Crystal record: Cr2Ir3Rh9Pd2 (Fmm2)

This crystal was derived from CrRh6Pd (P4/mmm) by replacing 25% of the Rh by Ir in an ordered pattern.

Method
We optimised the atoms and lattice with plane-wave r2SCAN in VASP, keeping the symmetry. For comparison we relaxed it with PBEsol (VASP) and the machine-learned potential PET-OMat-S.

Computing times, on virtual CPUs of a shared Intel Xeon server
Method | k-points | One run
r2SCAN (VASP) | 7×7×7 | not given
PBEsol (VASP) | 7×7×7 | not given
PET-OMat-S | n/a | under 1 s on 1 CPU
PBEsol+DMFT (w2dynamics) | 6×6×6 | 46 min on 16 CPUs
One run is the wall time to compute the 16-atom cell from scratch, at fixed geometry with those k-points, plus any analysis of its bands, orbitals and charges, which differs between methods. DMFT's k-points and times are for primitive cells, which can have fewer atoms, and one run covers its bands and all the iterations of its loop.

In a related crystal, the spin moment per atom still moved on a denser k-mesh. r2SCAN tends to overstate a metal's moments. The spins were started parallel, and another order may lie lower.

Properties
Method | Formation energy (eV/atom) | Spin moment per atom (μB) | Volume per atom (Å³) | Bulk modulus (GPa)
r2SCAN | −0.054 | 0.02 | 13.90 | n/a
PBEsol | −0.052 | 0.05 | 13.46 | n/a
PET-OMat-S | −0.053 | n/a | 13.97 | 238

It has no band gap in r2SCAN. Dynamical mean-field theory (PBEsol+DMFT in w2dynamics; U = 4.5 eV and J = 0.7 eV on Cr d; U = 5.1 eV and J = 0.7 eV on Pd d; U = 4.5 eV and J = 0.67 eV on Rh d) describes the paramagnet at 600 K. Such results depend on U and J. The paramagnet is a Fermi liquid. It has a mass enhancement of 1.4 and unscreened d moments of up to 1.0 μB.

Stability
At 0 K, PET-OMat-S finds no imaginary vibration in a supercell of 64 atoms. Its r2SCAN energy of mixing from CrRh6Pd and CrIr6Pd in the P4/mmm structure is −6 meV/atom.

Structure
The crystal is orthorhombic (Fmm2). Its primitive cell in POSCAR format:
Cr2Ir3Rh9Pd2
1.0
-3.8146 3.815 0
-3.8146 -3.815 0
3.8146 0 7.6399
Cr Rh Ir Pd
2 9 3 2
Direct
0.0014 0.0014 0.0008
0.4994 0.4994 0.0008
0.0004 0.4995 0.9999
0.4995 0.0004 0.9999
0.2484 0.7508 0.4992
0.7508 0.2484 0.4992
0.6284 0.1284 0.7568
0.1284 0.6284 0.7568
0.8713 0.8713 0.2426
0.3716 0.3716 0.2432
0.6286 0.6286 0.7572
0.3716 0.8716 0.2433
0.8716 0.3716 0.2433
0.1281 0.1281 0.7562
0.2509 0.2509 0.5005
0.7496 0.7496 0.5005